Relaxed structures: Sn4S7Se

In Sn4S7Se, every Sn atom was replaced by V, Ge, Zr or Mo. Each began in the structure of Sn4S7Se, and the atoms and the lattice relaxed within its symmetry.

Mo4S7Se (R3m), held on the lattice of Sn4S7Se, spin-polarized, relaxed in PBE (VASP):
{"group": "R3m", "cell": {"a": 7.532, "c": 18.222}, "sites": [["Mo", "3a", 0, 0, 0.3684], ["Mo", "9b", 0.203, 0.406, 0.2059], ["S", "3a", 0, 0, 0.6294], ["S", "9b", 0.0214, 0.5107, 0.1287], ["S", "9b", 0.1921, 0.3841, 0.9502], ["Se", "3a", 0, 0, 0.1478]]}
